Relaxed structures: Sn2SiGe3

One point defect at a time was put into Sn2SiGe3: Si vacancy (next to 2 Ge and 2 Sn); Ge vacancy (site 2 of 6); Sn vacancy (next to 3 Ge and 1 Sn). The perfect cell has 24 atoms. Its lattice was held, and the atoms relaxed.

Sn2SiGe3 (P1), relaxed in r2SCAN:
24
Lattice="-2.4458 -4.1968 6.8396 -2.4458 4.1968 6.8396 -8.4835 2.0984 -6.8123" pbc="T T T"
Ge -8.616 2.098 -4.2
Si -9.609 0.001 -3.299
Ge -9.599 -0.001 -0.866
Ge -9.599 4.196 -0.866
Sn -6.039 2.098 -0.738
Ge -7.328 0.001 0.115
Ge -7.328 4.197 0.115
Si -7.256 0 2.499
Si -7.256 4.196 2.499
Sn -3.596 -2.098 2.647
Ge -11.062 2.098 2.639
Sn -3.596 2.098 2.647
Sn -8.509 -2.098 3.332
Sn -8.509 2.099 3.332
Ge -5.006 0.001 3.413
Ge -5.006 4.198 3.413
Si -12.055 0.001 3.541
Ge -4.975 -0.002 5.893
Ge -4.975 4.195 5.893
Sn -8.485 2.098 6.102
Ge -5.973 -2.099 6.833
Sn -2.483 0 6.777
Ge -5.973 2.098 6.833
Sn -4.929 0 13.616

Sn2SiGe3 (P1), relaxed in PBEsol:
24
Lattice="-2.4362 -4.1929 6.8254 -2.4362 4.1929 6.8254 -8.4585 2.0965 -6.8013" pbc="T T T"
Ge -8.6 2.097 -4.198
Si -9.571 0.001 -3.294
Ge -9.571 -0.001 -0.867
Ge -9.571 4.192 -0.867
Sn -6.016 2.096 -0.739
Ge -7.303 0 0.111
Ge -7.303 4.193 0.111
Si -7.238 0 2.491
Si -7.238 4.193 2.491
Ge -11.036 2.097 2.627
Sn -3.579 -2.096 2.651
Sn -3.579 2.097 2.651
Sn -8.486 -2.096 3.32
Sn -8.486 2.097 3.32
Ge -4.991 0.001 3.402
Ge -4.991 4.194 3.402
Si -12.007 0.001 3.531
Ge -4.962 -0.002 5.877
Ge -4.962 4.191 5.877
Sn -8.452 2.096 6.086
Ge -5.943 -2.098 6.826
Sn -2.474 0 6.761
Ge -5.943 2.095 6.826
Sn -4.91 0 13.586

A neutral Si vacancy (next to 2 Ge and 2 Sn) in Sn2SiGe3 (P1), 24-atom cell, relaxed in r2SCAN:
23
Lattice="-2.4458 -4.1968 6.8396 -2.4458 4.1968 6.8396 -8.4835 2.0984 -6.8123" pbc="T T T"
Ge -8.501 2.146 -4.193
Si -9.501 0.027 -3.301
Ge -9.589 0.006 -0.872
Ge -9.591 4.193 -0.853
Sn -6.127 2.01 -0.832
Ge -3.621 2.069 0.014
Ge -7.277 4.199 0.071
Ge -7.458 0.011 0.458
Si -7.254 4.2 2.472
Sn -3.61 -2.031 2.662
Sn -3.644 2.03 2.672
Ge -10.979 2.073 2.683
Sn -8.258 -1.813 3.147
Sn -8.258 1.797 3.135
Ge -4.993 4.201 3.391
Ge -5.181 -0.021 3.506
Si -12.044 -0.015 3.551
Ge -5.008 4.19 5.886
Ge -5.048 -0.01 5.974
Sn -8.593 2.197 6.001
Sn -2.5 -0.008 6.808
Ge -6.064 2.116 6.839
Sn -2.51 4.208 6.774

A neutral Si vacancy (next to 2 Ge and 2 Sn) in Sn2SiGe3 (P1), 24-atom cell, relaxed in PBEsol:
23
Lattice="-2.4362 -4.1929 6.8254 -2.4362 4.1929 6.8254 -8.4585 2.0965 -6.8013" pbc="T T T"
Ge -8.474 2.115 -4.161
Si -9.484 0.01 -3.276
Ge -9.547 4.194 -0.859
Ge -9.491 0.009 -0.83
Sn -6.099 1.967 -0.837
Sn -0.066 0.02 -0.042
Ge -7.246 4.189 0.076
Ge -7.414 0.001 0.647
Si -7.256 4.183 2.485
Sn -3.599 -1.98 2.668
Sn -3.617 2.002 2.654
Ge -10.943 2.067 2.679
Sn -8.23 -1.799 3.127
Sn -8.213 1.762 3.117
Ge -5.347 0.007 3.364
Ge -4.978 4.201 3.36
Si -11.999 -0.02 3.531
Ge -5.029 0.003 5.857
Ge -4.991 4.194 5.853
Sn -8.548 2.227 5.99
Ge -6.018 -2.101 6.819
Sn -2.504 -0.013 6.794
Ge -6.01 2.109 6.822

A neutral Ge vacancy (site 2 of 6) in Sn2SiGe3 (P1), 24-atom cell, relaxed in r2SCAN:
23
Lattice="-2.4458 -4.1968 6.8396 -2.4458 4.1968 6.8396 -8.4835 2.0984 -6.8123" pbc="T T T"
Sn -7.93 2.111 -3.789
Si -9.447 -0.028 -3.193
Sn -6.134 2.097 -1.125
Ge -9.541 -0.043 -0.785
Ge -9.56 4.234 -0.817
Sn -10.876 2.093 0.022
Ge -7.259 0.027 0.137
Ge -7.257 4.168 0.14
Sn -10.811 -2.099 0.183
Si -7.177 -0.003 2.518
Sn -3.497 2.077 2.545
Si -7.135 4.199 2.529
Sn -3.433 -2.079 2.67
Ge -10.972 2.106 2.71
Ge -4.93 -0.001 3.403
Sn -8.409 2.105 3.375
Ge -4.866 4.19 3.442
Si -11.924 0.034 3.6
Ge -4.88 0.003 5.885
Ge -4.841 4.19 5.955
Sn -8.424 2.1 6.151
Ge -6.021 -2.099 6.667
Ge -5.889 2.093 6.849

A neutral Ge vacancy (site 2 of 6) in Sn2SiGe3 (P1), 24-atom cell, relaxed in PBEsol:
23
Lattice="-2.4362 -4.1929 6.8254 -2.4362 4.1929 6.8254 -8.4585 2.0965 -6.8013" pbc="T T T"
Sn -7.631 2.129 -3.798
Si -9.349 0.015 -3.252
Sn -6.105 2.098 -1.056
Ge -9.506 4.219 -0.856
Ge -9.48 -0.034 -0.84
Sn -10.836 2.086 0.003
Sn -10.767 -2.092 0.145
Ge -7.244 0.025 0.181
Ge -7.236 4.176 0.176
Si -7.316 -0.197 2.58
Sn -3.524 2.058 2.572
Si -7.239 4.355 2.583
Sn -3.401 -2.058 2.674
Ge -10.918 2.099 2.688
Sn -8.335 2.095 3.315
Ge -5.002 -0.037 3.393
Ge -4.9 4.218 3.426
Si -11.855 0.001 3.544
Ge -4.871 0.001 5.877
Ge -4.83 4.187 5.948
Sn -8.423 2.106 6.101
Ge -5.995 -2.096 6.686
Ge -5.894 2.09 6.835

A neutral Sn vacancy (next to 3 Ge and 1 Sn) in Sn2SiGe3 (P1), 24-atom cell, relaxed in r2SCAN:
23
Lattice="-2.4458 -4.1968 6.8396 -2.4458 4.1968 6.8396 -8.4835 2.0984 -6.8123" pbc="T T T"
Sn -8.504 2.126 -6.73
Ge -8.475 2.102 -4.004
Si -9.594 -0.003 -3.259
Sn -5.871 2.101 -3.076
Ge -9.675 4.202 -0.885
Ge -9.569 0 -0.823
Ge -3.94 2.08 -0.392
Ge -7.29 0.04 0.133
Ge -7.377 4.194 0.129
Sn -3.643 2.096 2.359
Si -7.219 -0.025 2.534
Si -7.233 4.221 2.538
Sn -3.575 -2.095 2.613
Ge -11.039 2.102 2.663
Sn -8.469 2.091 3.336
Ge -4.948 0.042 3.355
Ge -4.936 4.155 3.375
Si -12.095 0.006 3.489
Ge -5.036 -0.044 5.827
Ge -4.994 4.226 5.866
Sn -8.472 2.096 6.108
Sn -2.541 -0.03 6.796
Ge -5.934 2.089 6.787

A neutral Sn vacancy (next to 3 Ge and 1 Sn) in Sn2SiGe3 (P1), 24-atom cell, relaxed in PBEsol:
23
Lattice="-2.4362 -4.1929 6.8254 -2.4362 4.1929 6.8254 -8.4585 2.0965 -6.8013" pbc="T T T"
Ge -8.445 2.095 -4.001
Si -9.568 -0.004 -3.256
Sn -5.853 2.088 -3.052
Ge -9.615 4.176 -0.882
Ge -9.487 0.013 -0.823
Ge -3.962 2.066 -0.409
Sn -10.87 -2.068 0.106
Ge -7.167 0.295 0.068
Ge -7.281 4.008 0.093
Sn -3.621 2.084 2.336
Si -7.227 -0.026 2.492
Si -7.239 4.198 2.522
Sn -3.563 -2.089 2.593
Ge -10.997 2.096 2.658
Ge -4.975 0.05 3.352
Sn -8.436 2.073 3.404
Ge -4.946 4.14 3.364
Si -12.054 0 3.478
Ge -5.04 -0.042 5.821
Ge -4.958 4.217 5.85
Sn -8.545 2.121 6.19
Sn -2.538 -0.042 6.779
Ge -5.959 2.095 6.758
